Relaxed structures: Mo3ReS6Se2

Shear strain was applied to Mo3ReS6Se2 between [100] and [010]. The strain is the decrease of the right angle between them, in hundredths of a radian. Indices refer to the conventional cell of the ordered crystal (Cm). Only the atoms relaxed in the strained cells.

Mo3ReS6Se2 (Cm), relaxed in r2SCAN+D3(BJ):
{"group": "Cm", "cell": {"a": 25.673, "b": 3.193, "c": 5.537, "beta": 102.41}, "sites": [["Mo", "2a", 0.1259, 0.5, 0.292], ["Mo", "2a", 0.1261, 0, 0.7863], ["Mo", "2a", 0.3763, 0.5, 0.196], ["Re", "2a", 0.3764, 0, 0.73], ["S", "2a", 0.0644, 0, 0.3948], ["S", "2a", 0.1868, 0.5, 0.0175], ["S", "2a", 0.1881, 0, 0.5166], ["S", "2a", 0.3174, 0.5, 0.4882], ["S", "2a", 0.4354, 0.5, 0.6057], ["S", "2a", 0.4392, 0, 0.109], ["Se", "2a", 0.058, 0.5, 0.8879], ["Se", "2a", 0.3058, 0, 0.9761]]}

Mo3ReS6Se2 (Cm), relaxed in rVV10:
{"group": "Cm", "cell": {"a": 25.892, "b": 3.239, "c": 5.616, "beta": 102.49}, "sites": [["Mo", "2a", 0.126, 0.5, 0.292], ["Mo", "2a", 0.1262, 0, 0.786], ["Mo", "2a", 0.3764, 0.5, 0.1959], ["Re", "2a", 0.3765, 0, 0.7307], ["S", "2a", 0.064, 0, 0.3942], ["S", "2a", 0.1872, 0.5, 0.0179], ["S", "2a", 0.1887, 0, 0.5169], ["S", "2a", 0.3169, 0.5, 0.4877], ["S", "2a", 0.4361, 0.5, 0.6063], ["S", "2a", 0.44, 0, 0.1102], ["Se", "2a", 0.0572, 0.5, 0.8869], ["Se", "2a", 0.3048, 0, 0.9755]]}

Mo3ReS6Se2 (Cm), +1.5% shear strain between [100] and [010], relaxed in r2SCAN+D3(BJ):
12
Lattice="-0.0241 -3.1931 0 -1.1976 -0.009 5.4063 -11.624 1.5098 -5.4233" pbc="T T T"
Mo -8.753 -0.065 -3.838
S -10.47 -1.652 -3.284
S -7.438 -1.673 -2.621
Mo -9.352 -1.666 -1.165
Se -11.211 -0.058 -0.618
Se -4.967 -1.611 -0.139
S -8.06 -0.079 0.087
S -1.703 -1.633 0.584
Mo -3.409 -0.026 1.053
S -5.272 -0.021 2.63
S -2.382 -0.041 3.27
Re -4.058 -1.628 3.939

Mo3ReS6Se2 (Cm), +1.5% shear strain between [100] and [010], relaxed in rVV10:
12
Lattice="-0.0243 -3.239 0 -1.215 -0.0091 5.4834 -11.7193 1.5315 -5.4842" pbc="T T T"
Mo -8.824 -0.066 -3.879
S -10.565 -1.675 -3.319
S -7.487 -1.697 -2.646
Mo -9.43 -1.689 -1.171
Se -11.327 -0.059 -0.617
Se -5.036 -1.634 -0.139
S -8.122 -0.08 0.101
S -1.7 -1.657 0.6
Mo -3.437 -0.027 1.071
S -5.332 -0.022 2.67
S -2.392 -0.042 3.321
Re -4.098 -1.652 4.003

Mo3ReS6Se2 (Cm), +3% shear strain between [100] and [010], relaxed in r2SCAN+D3(BJ):
12
Lattice="-0.0482 -3.1931 -0.0001 -1.1976 -0.018 5.4063 -11.612 1.4231 -5.4233" pbc="T T T"
Mo -8.756 -0.131 -3.827
S -10.484 -1.707 -3.273
S -7.453 -1.749 -2.611
Mo -9.366 -1.734 -1.155
Se -11.212 -0.116 -0.608
Se -4.976 -1.625 -0.149
S -8.063 -0.158 0.098
S -1.713 -1.67 0.573
Mo -3.407 -0.052 1.043
S -5.269 -0.043 2.62
S -2.38 -0.082 3.259
Re -4.068 -1.66 3.928

Mo3ReS6Se2 (Cm), +3% shear strain between [100] and [010], relaxed in rVV10:
12
Lattice="-0.0486 -3.239 0 -1.215 -0.0182 5.4834 -11.7072 1.4435 -5.4842" pbc="T T T"
Mo -8.826 -0.132 -3.869
S -10.58 -1.73 -3.308
S -7.502 -1.774 -2.637
Mo -9.444 -1.758 -1.16
Se -11.328 -0.117 -0.607
Se -5.046 -1.649 -0.149
S -8.125 -0.159 0.111
S -1.711 -1.696 0.59
Mo -3.435 -0.054 1.061
S -5.33 -0.044 2.66
S -2.39 -0.084 3.31
Re -4.108 -1.685 3.992

Mo3ReS6Se2 (Cm), +4.5% shear strain between [100] and [010], relaxed in r2SCAN+D3(BJ):
12
Lattice="-0.0722 -3.1931 -0.0001 -1.1976 -0.027 5.4063 -11.6 1.3364 -5.4233" pbc="T T T"
Mo -8.76 -0.195 -3.81
S -10.499 -1.762 -3.256
S -7.469 -1.825 -2.595
Mo -9.381 -1.803 -1.138
Se -11.215 -0.174 -0.591
Se -4.983 -1.64 -0.166
S -8.067 -0.237 0.115
S -1.723 -1.708 0.556
Mo -3.404 -0.079 1.027
S -5.265 -0.065 2.604
S -2.377 -0.124 3.242
Re -4.076 -1.692 3.911

Mo3ReS6Se2 (Cm), +4.5% shear strain between [100] and [010], relaxed in rVV10:
12
Lattice="-0.0729 -3.239 0 -1.215 -0.0273 5.4834 -11.695 1.3556 -5.4842" pbc="T T T"
Mo -8.831 -0.196 -3.853
S -10.595 -1.785 -3.292
S -7.519 -1.85 -2.621
Mo -9.46 -1.827 -1.144
Se -11.331 -0.174 -0.591
Se -5.053 -1.665 -0.165
S -8.129 -0.238 0.128
S -1.72 -1.735 0.573
Mo -3.431 -0.082 1.045
S -5.326 -0.068 2.644
S -2.387 -0.127 3.294
Re -4.116 -1.718 3.976
